Crystal record: WTiSn2Se8 (C2/m)

This crystal was modelled from WTiSn2S8 (C2/m; itself made from SnS2 by substitution) by replacing S by Se.

We optimised the atoms and lattice with plane-wave r2SCAN in VASP, keeping the symmetry. We then ran the hybrid HSE06 (VASP) on the result. For comparison we relaxed it with PBEsol (GPAW) and the machine-learned potential PET-OMAD-S.

Computing times, on virtual CPUs of a shared Intel Xeon server
Method | k-points | One run
r2SCAN (VASP) | 6×6×6 | not given
PBEsol (GPAW) | 6×6×6 | 3.5 min on 8 CPUs
HSE06 (VASP) | 6×6×6 | not given
PET-OMAD-S | n/a | under 1 s on 1 CPU
One run is the wall time to compute the 12-atom cell from scratch, at fixed geometry with those k-points, plus any analysis of its bands, orbitals and charges, which differs between methods. HSE06 (VASP) takes its exact exchange from every second k-point along each axis.

HSE06 tends to make a metal's bands too wide and its moments too large, so a GGA is often nearer to measurement. The density of states is a broadened average over interpolated bands, and can be 20% or more from the value at the Fermi level itself.

Property | r2SCAN | HSE06 | PBEsol | PET-OMAD-S
Formation energy (eV/atom) | −0.565 | n/a | −0.489 | −0.495
Volume per atom (Å³) | 25.71 | n/a | 24.52 | 24.48
Bulk modulus (GPa) | n/a | n/a | n/a | 31
Density of states within 0.4 eV of E_F (states/eV per atom) | 0.45 | 0.34 | 0.46 | n/a

It has no band gap in r2SCAN, and the states at the Fermi level are mainly Se p and W d. It has none in HSE06 either.

At 0 K, PET-OMAD-S finds no imaginary vibration at the zone centre.

{"space_group": "C2/m (No. 12)", "abc_angstrom": [13.066, 7.822, 7.213], "angles": [90, 123.18, 90], "sites": [["Se", "4i", 0.2347, 0, 0.7515], ["Se", "8j", 0.0011, 0.2349, 0.7552], ["Se", "4i", 0.2305, 0, 0.2153], ["Ti", "2c", 0, 0, 0.5], ["Sn", "4f", 0.25, 0.25, 0.5], ["W", "2a", 0, 0, 0]]}